Relaxed structures: Ge2Si5C5

In Ge2Si5C5, one Si atom in 20 (site 3 of 5) was replaced by Ga or Sn. All runs used one cell of 48 atoms, in which the atoms and the lattice relaxed.

Ge2Si5C5 (P3m1), relaxed in r2SCAN+rVV10:
{"group": "P3m1", "cell": {"a": 3.189, "c": 16.627}, "sites": [["C", "1a", 0, 0, 0.4568], ["C", "1a", 0, 0, 0.981], ["C", "1b", "1/3", "2/3", 0.1329], ["C", "1b", "1/3", "2/3", 0.2313], ["C", "1b", "1/3", "2/3", 0.616], ["Ge", "1a", 0, 0, 0.5748], ["Ge", "1c", "2/3", "1/3", 0.4148], ["Si", "1a", 0, 0, 0.0949], ["Si", "1b", "1/3", "2/3", 0.7283], ["Si", "1c", "2/3", "1/3", 0.2697], ["Si", "1c", "2/3", "1/3", 0.804], ["Si", "1c", "2/3", "1/3", 0.9454]]}

Ge2Si5C5 (P3m1), relaxed in HSE06:
{"group": "P3m1", "cell": {"a": 3.188, "c": 16.612}, "sites": [["C", "1a", 0, 0, 0.1332], ["C", "1a", 0, 0, 0.2307], ["C", "1a", 0, 0, 0.6161], ["C", "1c", "2/3", "1/3", 0.4569], ["C", "1c", "2/3", "1/3", 0.981], ["Ge", "1b", "1/3", "2/3", 0.4149], ["Ge", "1c", "2/3", "1/3", 0.575], ["Si", "1a", 0, 0, 0.7285], ["Si", "1b", "1/3", "2/3", 0.2692], ["Si", "1b", "1/3", "2/3", 0.804], ["Si", "1b", "1/3", "2/3", 0.9455], ["Si", "1c", "2/3", "1/3", 0.095]]}

Ge2Si5C5 (P3m1), relaxed in HISS:
{"group": "P3m1", "cell": {"a": 3.172, "c": 16.528}, "sites": [["C", "1a", 0, 0, 0.3842], ["C", "1a", 0, 0, 0.7691], ["C", "1a", 0, 0, 0.8666], ["C", "1c", "2/3", "1/3", 0.0189], ["C", "1c", "2/3", "1/3", 0.5432], ["Ge", "1b", "1/3", "2/3", 0.5849], ["Ge", "1c", "2/3", "1/3", 0.4251], ["Si", "1a", 0, 0, 0.2718], ["Si", "1b", "1/3", "2/3", 0.0545], ["Si", "1b", "1/3", "2/3", 0.1962], ["Si", "1b", "1/3", "2/3", 0.7306], ["Si", "1c", "2/3", "1/3", 0.9048]]}

Ga substituting for Si (site 3 of 5) in Ge2Si5C5 (P3m1), 1 in 20, relaxed in r2SCAN:
{"group": "P3m1", "cell": {"a": 6.364, "c": 16.759}, "sites": [["C", "1b", "1/3", "2/3", 0.3845], ["C", "1b", "1/3", "2/3", 0.7687], ["C", "1b", "1/3", "2/3", 0.866], ["C", "1c", "2/3", "1/3", 0.018], ["C", "1c", "2/3", "1/3", 0.5464], ["C", "3d", 0.1665, 0.333, 0.0166], ["C", "3d", 0.1669, 0.3337, 0.5433], ["C", "3d", 0.3333, 0.1666, 0.8661], ["C", "3d", 0.3334, 0.1667, 0.7684], ["C", "3d", 0.3363, 0.1681, 0.3862], ["Ga", "1a", 0, 0, 0.1981], ["Ge", "1a", 0, 0, 0.5853], ["Ge", "1c", "2/3", "1/3", 0.4303], ["Ge", "3d", 0.0014, 0.5007, 0.5863], ["Ge", "3d", 0.1664, 0.3327, 0.4257], ["Si", "1a", 0, 0, 0.0546], ["Si", "1a", 0, 0, 0.73], ["Si", "1b", "1/3", "2/3", 0.2729], ["Si", "1c", "2/3", "1/3", 0.9043], ["Si", "3d", 0.0006, 0.5003, 0.7304], ["Si", "3d", 0.0021, 0.501, 0.0521], ["Si", "3d", 0.0133, 0.5067, 0.1931], ["Si", "3d", 0.1668, 0.3335, 0.9038], ["Si", "3d", 0.3754, 0.1877, 0.2751]]}

Ga substituting for Si (site 3 of 5) in Ge2Si5C5 (P3m1), 1 in 20, relaxed in PBEsol:
{"group": "P3m1", "cell": {"a": 6.305, "c": 16.933}, "sites": [["C", "1b", "1/3", "2/3", 0.3857], ["C", "1b", "1/3", "2/3", 0.7694], ["C", "1b", "1/3", "2/3", 0.8645], ["C", "1c", "2/3", "1/3", 0.015], ["C", "1c", "2/3", "1/3", 0.5486], ["C", "3d", 0.166, 0.3321, 0.0138], ["C", "3d", 0.167, 0.3341, 0.5448], ["C", "3d", 0.3332, 0.1666, 0.8641], ["C", "3d", 0.3334, 0.1667, 0.7687], ["C", "3d", 0.3362, 0.1681, 0.3891], ["Ga", "1a", 0, 0, 0.1982], ["Ge", "1a", 0, 0, 0.5867], ["Ge", "1c", "2/3", "1/3", 0.4341], ["Ge", "3d", 0.002, 0.501, 0.5881], ["Ge", "3d", 0.1666, 0.3332, 0.4283], ["Si", "1a", 0, 0, 0.0532], ["Si", "1a", 0, 0, 0.73], ["Si", "1b", "1/3", "2/3", 0.2753], ["Si", "1c", "2/3", "1/3", 0.9025], ["Si", "3d", 0.0009, 0.5004, 0.7306], ["Si", "3d", 0.0021, 0.501, 0.0481], ["Si", "3d", 0.0143, 0.5072, 0.188], ["Si", "3d", 0.1666, 0.3331, 0.9022], ["Si", "3d", 0.3912, 0.1956, 0.2798]]}

Ga substituting for Si (site 3 of 5) in Ge2Si5C5 (P3m1), 1 in 20, relaxed in HSE06:
{"group": "P3m1", "cell": {"a": 6.35, "c": 16.745}, "sites": [["C", "1b", "1/3", "2/3", 0.3842], ["C", "1b", "1/3", "2/3", 0.7691], ["C", "1b", "1/3", "2/3", 0.8655], ["C", "1c", "2/3", "1/3", 0.0179], ["C", "1c", "2/3", "1/3", 0.5468], ["C", "3d", 0.1666, 0.3332, 0.0161], ["C", "3d", 0.1669, 0.3339, 0.5434], ["C", "3d", 0.3333, 0.1667, 0.8656], ["C", "3d", 0.3335, 0.1667, 0.7689], ["C", "3d", 0.3363, 0.1681, 0.3867], ["Ga", "1a", 0, 0, 0.1977], ["Ge", "1a", 0, 0, 0.5852], ["Ge", "1c", "2/3", "1/3", 0.4308], ["Ge", "3d", 0.0016, 0.5008, 0.5863], ["Ge", "3d", 0.1665, 0.333, 0.4257], ["Si", "1a", 0, 0, 0.0537], ["Si", "1a", 0, 0, 0.7304], ["Si", "1b", "1/3", "2/3", 0.2725], ["Si", "1c", "2/3", "1/3", 0.9041], ["Si", "3d", 0.0007, 0.5003, 0.7307], ["Si", "3d", 0.0022, 0.5011, 0.0517], ["Si", "3d", 0.0131, 0.5065, 0.1929], ["Si", "3d", 0.1668, 0.3337, 0.9035], ["Si", "3d", 0.3802, 0.1901, 0.2759]]}

Ga substituting for Si (site 3 of 5) in Ge2Si5C5 (P3m1), 1 in 20, relaxed in HISS:
{"group": "P3m1", "cell": {"a": 6.321, "c": 16.65}, "sites": [["C", "1b", "1/3", "2/3", 0.3843], ["C", "1b", "1/3", "2/3", 0.7689], ["C", "1b", "1/3", "2/3", 0.8654], ["C", "1c", "2/3", "1/3", 0.0179], ["C", "1c", "2/3", "1/3", 0.5467], ["C", "3d", 0.1666, 0.3332, 0.0162], ["C", "3d", 0.167, 0.3339, 0.5434], ["C", "3d", 0.3333, 0.1667, 0.8655], ["C", "3d", 0.3335, 0.1667, 0.7686], ["C", "3d", 0.3362, 0.1681, 0.3869], ["Ga", "1a", 0, 0, 0.1978], ["Ge", "1a", 0, 0, 0.5849], ["Ge", "1c", "2/3", "1/3", 0.4307], ["Ge", "3d", 0.0015, 0.5008, 0.5861], ["Ge", "3d", 0.1665, 0.3331, 0.4257], ["Si", "1a", 0, 0, 0.0538], ["Si", "1a", 0, 0, 0.7302], ["Si", "1b", "1/3", "2/3", 0.2724], ["Si", "1c", "2/3", "1/3", 0.904], ["Si", "3d", 0.0007, 0.5003, 0.7306], ["Si", "3d", 0.0023, 0.5011, 0.0518], ["Si", "3d", 0.0126, 0.5063, 0.1933], ["Si", "3d", 0.1668, 0.3336, 0.9034], ["Si", "3d", 0.38, 0.19, 0.2761]]}

Sn substituting for Si (site 3 of 5) in Ge2Si5C5 (P3m1), 1 in 20, relaxed in r2SCAN:
{"group": "P3m1", "cell": {"a": 6.356, "c": 16.926}, "sites": [["C", "1b", "1/3", "2/3", 0.3815], ["C", "1b", "1/3", "2/3", 0.7683], ["C", "1b", "1/3", "2/3", 0.8645], ["C", "1c", "2/3", "1/3", 0.0151], ["C", "1c", "2/3", "1/3", 0.5498], ["C", "3d", 0.1669, 0.3338, 0.0135], ["C", "3d", 0.1677, 0.3355, 0.5443], ["C", "3d", 0.3332, 0.1666, 0.8645], ["C", "3d", 0.3334, 0.1667, 0.7677], ["C", "3d", 0.3359, 0.168, 0.391], ["Ge", "1a", 0, 0, 0.5851], ["Ge", "1c", "2/3", "1/3", 0.4356], ["Ge", "3d", 0.0026, 0.5013, 0.5877], ["Ge", "3d", 0.1678, 0.3355, 0.4272], ["Si", "1a", 0, 0, 0.0481], ["Si", "1a", 0, 0, 0.7293], ["Si", "1b", "1/3", "2/3", 0.2678], ["Si", "1c", "2/3", "1/3", 0.9025], ["Si", "3d", 0.0009, 0.5004, 0.0496], ["Si", "3d", 0.001, 0.5005, 0.7301], ["Si", "3d", 0.167, 0.334, 0.9018], ["Si", "3d", 0.405, 0.2025, 0.2827], ["Si", "3d", 0.5005, 0.0009, 0.1902], ["Sn", "1a", 0, 0, 0.2011]]}

Sn substituting for Si (site 3 of 5) in Ge2Si5C5 (P3m1), 1 in 20, relaxed in PBEsol:
{"group": "P3m1", "cell": {"a": 6.313, "c": 17.043}, "sites": [["C", "1b", "1/3", "2/3", 0.383], ["C", "1b", "1/3", "2/3", 0.7688], ["C", "1b", "1/3", "2/3", 0.8632], ["C", "1c", "2/3", "1/3", 0.0134], ["C", "1c", "2/3", "1/3", 0.5508], ["C", "3d", 0.167, 0.334, 0.0116], ["C", "3d", 0.1677, 0.3355, 0.5455], ["C", "3d", 0.3332, 0.1666, 0.8632], ["C", "3d", 0.3334, 0.1667, 0.7683], ["C", "3d", 0.3358, 0.1679, 0.3927], ["Ge", "1a", 0, 0, 0.5864], ["Ge", "1c", "2/3", "1/3", 0.4375], ["Ge", "3d", 0.0026, 0.5013, 0.5891], ["Ge", "3d", 0.1682, 0.3363, 0.4294], ["Si", "1a", 0, 0, 0.0451], ["Si", "1a", 0, 0, 0.7296], ["Si", "1b", "1/3", "2/3", 0.2706], ["Si", "1c", "2/3", "1/3", 0.9015], ["Si", "3d", 0.0008, 0.5004, 0.7305], ["Si", "3d", 0.001, 0.5005, 0.0473], ["Si", "3d", 0.167, 0.334, 0.9007], ["Si", "3d", 0.4019, 0.201, 0.2853], ["Si", "3d", 0.5014, 0.0027, 0.1876], ["Sn", "1a", 0, 0, 0.1968]]}

Sn substituting for Si (site 3 of 5) in Ge2Si5C5 (P3m1), 1 in 20, relaxed in r2SCAN+rVV10:
{"group": "P3m1", "cell": {"a": 6.342, "c": 16.92}, "sites": [["C", "1b", "1/3", "2/3", 0.3815], ["C", "1b", "1/3", "2/3", 0.7682], ["C", "1b", "1/3", "2/3", 0.8644], ["C", "1c", "2/3", "1/3", 0.0149], ["C", "1c", "2/3", "1/3", 0.55], ["C", "3d", 0.1669, 0.3338, 0.0133], ["C", "3d", 0.1678, 0.3356, 0.5444], ["C", "3d", 0.3332, 0.1666, 0.8644], ["C", "3d", 0.3334, 0.1667, 0.7676], ["C", "3d", 0.3358, 0.1679, 0.3913], ["Ge", "1a", 0, 0, 0.5852], ["Ge", "1c", "2/3", "1/3", 0.436], ["Ge", "3d", 0.0026, 0.5013, 0.588], ["Ge", "3d", 0.1679, 0.3357, 0.4275], ["Si", "1a", 0, 0, 0.0479], ["Si", "1a", 0, 0, 0.7291], ["Si", "1b", "1/3", "2/3", 0.268], ["Si", "1c", "2/3", "1/3", 0.9024], ["Si", "3d", 0.0009, 0.5004, 0.0494], ["Si", "3d", 0.001, 0.5005, 0.7301], ["Si", "3d", 0.167, 0.3339, 0.9017], ["Si", "3d", 0.4045, 0.2022, 0.2831], ["Si", "3d", 0.501, 0.0019, 0.1899], ["Sn", "1a", 0, 0, 0.2007]]}

Sn substituting for Si (site 3 of 5) in Ge2Si5C5 (P3m1), 1 in 20, relaxed in HSE06:
{"group": "P3m1", "cell": {"a": 6.349, "c": 16.88}, "sites": [["C", "1b", "1/3", "2/3", 0.3809], ["C", "1b", "1/3", "2/3", 0.7688], ["C", "1b", "1/3", "2/3", 0.8643], ["C", "1c", "2/3", "1/3", 0.0152], ["C", "1c", "2/3", "1/3", 0.5497], ["C", "3d", 0.1669, 0.3339, 0.0136], ["C", "3d", 0.1678, 0.3356, 0.5442], ["C", "3d", 0.3332, 0.1666, 0.8643], ["C", "3d", 0.3334, 0.1667, 0.7682], ["C", "3d", 0.3356, 0.1678, 0.391], ["Ge", "1a", 0, 0, 0.5847], ["Ge", "1c", "2/3", "1/3", 0.4353], ["Ge", "3d", 0.0026, 0.5013, 0.5876], ["Ge", "3d", 0.1679, 0.3358, 0.4269], ["Si", "1a", 0, 0, 0.048], ["Si", "1a", 0, 0, 0.7296], ["Si", "1b", "1/3", "2/3", 0.2669], ["Si", "1c", "2/3", "1/3", 0.9025], ["Si", "3d", 0.0008, 0.5004, 0.0497], ["Si", "3d", 0.001, 0.5005, 0.7305], ["Si", "3d", 0.167, 0.334, 0.9017], ["Si", "3d", 0.4057, 0.2029, 0.2828], ["Si", "3d", 0.5008, 0.0016, 0.1905], ["Sn", "1a", 0, 0, 0.201]]}

Sn substituting for Si (site 3 of 5) in Ge2Si5C5 (P3m1), 1 in 20, relaxed in HISS:
{"group": "P3m1", "cell": {"a": 6.324, "c": 16.766}, "sites": [["C", "1b", "1/3", "2/3", 0.3812], ["C", "1b", "1/3", "2/3", 0.7686], ["C", "1b", "1/3", "2/3", 0.8643], ["C", "1c", "2/3", "1/3", 0.0156], ["C", "1c", "2/3", "1/3", 0.5494], ["C", "3d", 0.1669, 0.3338, 0.0139], ["C", "3d", 0.1678, 0.3356, 0.5441], ["C", "3d", 0.3332, 0.1666, 0.8643], ["C", "3d", 0.3334, 0.1667, 0.768], ["C", "3d", 0.3356, 0.1678, 0.3909], ["Ge", "1a", 0, 0, 0.5844], ["Ge", "1c", "2/3", "1/3", 0.4349], ["Ge", "3d", 0.0025, 0.5013, 0.5871], ["Ge", "3d", 0.1678, 0.3355, 0.4267], ["Si", "1a", 0, 0, 0.0485], ["Si", "1a", 0, 0, 0.7295], ["Si", "1b", "1/3", "2/3", 0.2668], ["Si", "1c", "2/3", "1/3", 0.9026], ["Si", "3d", 0.0009, 0.5005, 0.0501], ["Si", "3d", 0.001, 0.5005, 0.7303], ["Si", "3d", 0.167, 0.3339, 0.9018], ["Si", "3d", 0.4067, 0.2033, 0.2825], ["Si", "3d", 0.5005, 0.001, 0.1911], ["Sn", "1a", 0, 0, 0.2016]]}
